Relaxed structures: La2CuMn3Ge4

One point defect at a time was put into La2CuMn3Ge4: La-on-Mn antisite (site 1 of 3); Ge-on-Mn antisite (site 3 of 3). The perfect cell has 30 atoms. Its lattice was held, and the atoms relaxed.

La2CuMn3Ge4 (P-4m2), spin-polarized, relaxed in r2SCAN:
{"group": "P-4m2", "cell": {"a": 4.229, "c": 10.909}, "sites": [["Cu", "1d", 0, 0, 0.5], ["Ge", "2g", 0, 0.5, 0.1359], ["Ge", "2g", 0, 0.5, 0.3746], ["La", "2g", 0, 0.5, 0.7433], ["Mn", "1a", 0, 0, 0], ["Mn", "1b", 0.5, 0.5, 0], ["Mn", "1c", 0.5, 0.5, 0.5]]}

La2CuMn3Ge4 (P-4m2), spin-polarized, relaxed in PBEsol:
{"group": "P-4m2", "cell": {"a": 4.088, "c": 10.613}, "sites": [["Cu", "1d", 0, 0, 0.5], ["Ge", "2g", 0, 0.5, 0.1229], ["Ge", "2g", 0, 0.5, 0.3733], ["La", "2g", 0, 0.5, 0.7504], ["Mn", "1a", 0, 0, 0], ["Mn", "1b", 0.5, 0.5, 0], ["Mn", "1c", 0.5, 0.5, 0.5]]}

A neutral La-on-Mn antisite (site 1 of 3) in La2CuMn3Ge4 (P-4m2), 30-atom cell, spin-polarized, relaxed in r2SCAN:
{"group": "C222", "cell": {"a": 5.981, "b": 17.943, "c": 10.909}, "sites": [["Cu", "2d", 0, 0, 0.5], ["Cu", "4h", 0, 0.3307, 0.5], ["Ge", "4k", 0.25, 0.25, 0.1333], ["Ge", "4k", 0.25, 0.25, 0.372], ["Ge", "8l", 0.2274, 0.4092, 0.8474], ["Ge", "8l", 0.2462, 0.415, 0.6179], ["La", "2a", 0, 0, 0], ["La", "4k", 0.25, 0.25, 0.7407], ["La", "8l", 0.2467, 0.0841, 0.2639], ["Mn", "2b", 0, 0.5, 0], ["Mn", "2c", 0, 0.5, 0.5], ["Mn", "4g", 0, 0.1698, 0], ["Mn", "4g", 0, 0.3358, 0], ["Mn", "4h", 0, 0.1695, 0.5]]}

A neutral La-on-Mn antisite (site 1 of 3) in La2CuMn3Ge4 (P-4m2), 30-atom cell, spin-polarized, relaxed in PBEsol:
{"group": "C222", "cell": {"a": 5.782, "b": 17.345, "c": 10.613}, "sites": [["Cu", "2d", 0, 0, 0.5], ["Cu", "4h", 0, 0.3306, 0.5], ["Ge", "4k", 0.25, 0.25, 0.1238], ["Ge", "4k", 0.25, 0.25, 0.3718], ["Ge", "8l", 0.2158, 0.4064, 0.8558], ["Ge", "8l", 0.2456, 0.4156, 0.6194], ["La", "2a", 0, 0, 0], ["La", "4k", 0.25, 0.25, 0.7435], ["La", "8l", 0.2421, 0.0835, 0.2594], ["Mn", "2b", 0, 0.5, 0], ["Mn", "2c", 0, 0.5, 0.5], ["Mn", "4g", 0, 0.169, 0], ["Mn", "4g", 0, 0.334, 0], ["Mn", "4h", 0, 0.1686, 0.5]]}

A neutral Ge-on-Mn antisite (site 3 of 3) in La2CuMn3Ge4 (P-4m2), 30-atom cell, spin-polarized, relaxed in r2SCAN:
{"group": "C222", "cell": {"a": 5.981, "b": 17.943, "c": 10.909}, "sites": [["Cu", "2d", 0, 0, 0.5], ["Cu", "4h", 0, 0.3297, 0.5], ["Ge", "2c", 0, 0.5, 0.5], ["Ge", "4k", 0.25, 0.25, 0.1347], ["Ge", "4k", 0.25, 0.25, 0.3724], ["Ge", "8l", 0.242, 0.0871, 0.626], ["Ge", "8l", 0.2485, 0.4172, 0.8645], ["La", "4k", 0.25, 0.25, 0.7442], ["La", "8l", 0.2493, 0.4171, 0.2573], ["Mn", "2a", 0, 0, 0], ["Mn", "2b", 0, 0.5, 0], ["Mn", "4g", 0, 0.166, 0], ["Mn", "4g", 0, 0.3335, 0], ["Mn", "4h", 0, 0.1691, 0.5]]}

A neutral Ge-on-Mn antisite (site 3 of 3) in La2CuMn3Ge4 (P-4m2), 30-atom cell, spin-polarized, relaxed in PBEsol:
{"group": "C222", "cell": {"a": 5.782, "b": 17.345, "c": 10.613}, "sites": [["Cu", "2d", 0, 0, 0.5], ["Cu", "4h", 0, 0.331, 0.5], ["Ge", "2c", 0, 0.5, 0.5], ["Ge", "4k", 0.25, 0.25, 0.1239], ["Ge", "4k", 0.25, 0.25, 0.3716], ["Ge", "8l", 0.2382, 0.088, 0.6304], ["Ge", "8l", 0.2497, 0.4167, 0.8795], ["La", "4k", 0.25, 0.25, 0.7507], ["La", "8l", 0.2468, 0.4179, 0.25], ["Mn", "2a", 0, 0, 0], ["Mn", "2b", 0, 0.5, 0], ["Mn", "4g", 0, 0.1671, 0], ["Mn", "4g", 0, 0.3326, 0], ["Mn", "4h", 0, 0.1686, 0.5]]}
